Relaxed structures: IrIn6

Biaxial strain was applied to IrIn6 in the (001) plane. Positive strain is tensile. The atoms and the rest of the lattice relaxed, so that the only stress is the imposed one.

IrIn6 (P4/mmm), relaxed in r2SCAN+D3(BJ):
{"group": "P4/mmm", "cell": {"a": 4.568, "c": 7.911}, "sites": [["In", "1b", 0, 0, 0.5], ["In", "1d", 0.5, 0.5, 0.5], ["In", "4i", 0, 0.5, 0.1945], ["Ir", "1a", 0, 0, 0]]}

IrIn6 (P4/mmm), relaxed in HSE06:
{"group": "P4/mmm", "cell": {"a": 4.614, "c": 7.907}, "sites": [["In", "1b", 0, 0, 0.5], ["In", "1d", 0.5, 0.5, 0.5], ["In", "4i", 0, 0.5, 0.1931], ["Ir", "1a", 0, 0, 0]]}

IrIn6 (P4/mmm), -1% biaxial strain in the (001) plane, relaxed in r2SCAN:
{"group": "P4/mmm", "cell": {"a": 4.543, "c": 8.113}, "sites": [["In", "1b", 0, 0, 0.5], ["In", "1d", 0.5, 0.5, 0.5], ["In", "4i", 0, 0.5, 0.1925], ["Ir", "1a", 0, 0, 0]]}

IrIn6 (P4/mmm), -1% biaxial strain in the (001) plane, relaxed in PBEsol:
{"group": "P4/mmm", "cell": {"a": 4.538, "c": 7.98}, "sites": [["In", "1b", 0, 0, 0.5], ["In", "1d", 0.5, 0.5, 0.5], ["In", "4i", 0, 0.5, 0.1942], ["Ir", "1a", 0, 0, 0]]}

IrIn6 (P4/mmm), -1% biaxial strain in the (001) plane, relaxed in r2SCAN+D3(BJ):
{"group": "P4/mmm", "cell": {"a": 4.522, "c": 8.02}, "sites": [["In", "1b", 0, 0, 0.5], ["In", "1d", 0.5, 0.5, 0.5], ["In", "4i", 0, 0.5, 0.1941], ["Ir", "1a", 0, 0, 0]]}

IrIn6 (P4/mmm), -1% biaxial strain in the (001) plane, relaxed in HSE06:
{"group": "P4/mmm", "cell": {"a": 4.568, "c": 7.994}, "sites": [["In", "1b", 0, 0, 0.5], ["In", "1d", 0.5, 0.5, 0.5], ["In", "4i", 0, 0.5, 0.193], ["Ir", "1a", 0, 0, 0]]}

IrIn6 (P4/mmm), -2% biaxial strain in the (001) plane, relaxed in r2SCAN:
{"group": "P4/mmm", "cell": {"a": 4.497, "c": 8.21}, "sites": [["In", "1b", 0, 0, 0.5], ["In", "1d", 0.5, 0.5, 0.5], ["In", "4i", 0, 0.5, 0.1925], ["Ir", "1a", 0, 0, 0]]}

IrIn6 (P4/mmm), -2% biaxial strain in the (001) plane, relaxed in PBEsol:
{"group": "P4/mmm", "cell": {"a": 4.492, "c": 8.089}, "sites": [["In", "1b", 0, 0, 0.5], ["In", "1d", 0.5, 0.5, 0.5], ["In", "4i", 0, 0.5, 0.1939], ["Ir", "1a", 0, 0, 0]]}

IrIn6 (P4/mmm), -2% biaxial strain in the (001) plane, relaxed in r2SCAN+D3(BJ):
{"group": "P4/mmm", "cell": {"a": 4.476, "c": 8.119}, "sites": [["In", "1b", 0, 0, 0.5], ["In", "1d", 0.5, 0.5, 0.5], ["In", "4i", 0, 0.5, 0.1941], ["Ir", "1a", 0, 0, 0]]}

IrIn6 (P4/mmm), -2% biaxial strain in the (001) plane, relaxed in HSE06:
{"group": "P4/mmm", "cell": {"a": 4.522, "c": 8.081}, "sites": [["In", "1b", 0, 0, 0.5], ["In", "1d", 0.5, 0.5, 0.5], ["In", "4i", 0, 0.5, 0.193], ["Ir", "1a", 0, 0, 0]]}

IrIn6 (P4/mmm), -3% biaxial strain in the (001) plane, relaxed in r2SCAN:
{"group": "P4/mmm", "cell": {"a": 4.451, "c": 8.293}, "sites": [["In", "1b", 0, 0, 0.5], ["In", "1d", 0.5, 0.5, 0.5], ["In", "4i", 0, 0.5, 0.1929], ["Ir", "1a", 0, 0, 0]]}

IrIn6 (P4/mmm), -3% biaxial strain in the (001) plane, relaxed in PBEsol:
{"group": "P4/mmm", "cell": {"a": 4.446, "c": 8.191}, "sites": [["In", "1b", 0, 0, 0.5], ["In", "1d", 0.5, 0.5, 0.5], ["In", "4i", 0, 0.5, 0.194], ["Ir", "1a", 0, 0, 0]]}

IrIn6 (P4/mmm), -3% biaxial strain in the (001) plane, relaxed in r2SCAN+D3(BJ):
{"group": "P4/mmm", "cell": {"a": 4.431, "c": 8.21}, "sites": [["In", "1b", 0, 0, 0.5], ["In", "1d", 0.5, 0.5, 0.5], ["In", "4i", 0, 0.5, 0.1944], ["Ir", "1a", 0, 0, 0]]}

IrIn6 (P4/mmm), -3% biaxial strain in the (001) plane, relaxed in HSE06:
{"group": "P4/mmm", "cell": {"a": 4.476, "c": 8.184}, "sites": [["In", "1b", 0, 0, 0.5], ["In", "1d", 0.5, 0.5, 0.5], ["In", "4i", 0, 0.5, 0.1929], ["Ir", "1a", 0, 0, 0]]}

IrIn6 (P4/mmm), -3% biaxial strain in the (001) plane, other dimensions held, relaxed in r2SCAN:
{"group": "P4/mmm", "cell": {"a": 4.451, "c": 7.996}, "sites": [["In", "1b", 0, 0, 0.5], ["In", "1d", 0.5, 0.5, 0.5], ["In", "4i", 0, 0.5, 0.196], ["Ir", "1a", 0, 0, 0]]}

IrIn6 (P4/mmm), -3% biaxial strain in the (001) plane, other dimensions held, relaxed in PBEsol:
{"group": "P4/mmm", "cell": {"a": 4.446, "c": 7.85}, "sites": [["In", "1b", 0, 0, 0.5], ["In", "1d", 0.5, 0.5, 0.5], ["In", "4i", 0, 0.5, 0.1977], ["Ir", "1a", 0, 0, 0]]}

IrIn6 (P4/mmm), -3% biaxial strain in the (001) plane, other dimensions held, relaxed in r2SCAN+D3(BJ):
{"group": "P4/mmm", "cell": {"a": 4.431, "c": 7.912}, "sites": [["In", "1b", 0, 0, 0.5], ["In", "1d", 0.5, 0.5, 0.5], ["In", "4i", 0, 0.5, 0.1975], ["Ir", "1a", 0, 0, 0]]}

IrIn6 (P4/mmm), -3% biaxial strain in the (001) plane, other dimensions held, relaxed in HSE06:
{"group": "P4/mmm", "cell": {"a": 4.476, "c": 7.907}, "sites": [["In", "1b", 0, 0, 0.5], ["In", "1d", 0.5, 0.5, 0.5], ["In", "4i", 0, 0.5, 0.1958], ["Ir", "1a", 0, 0, 0]]}
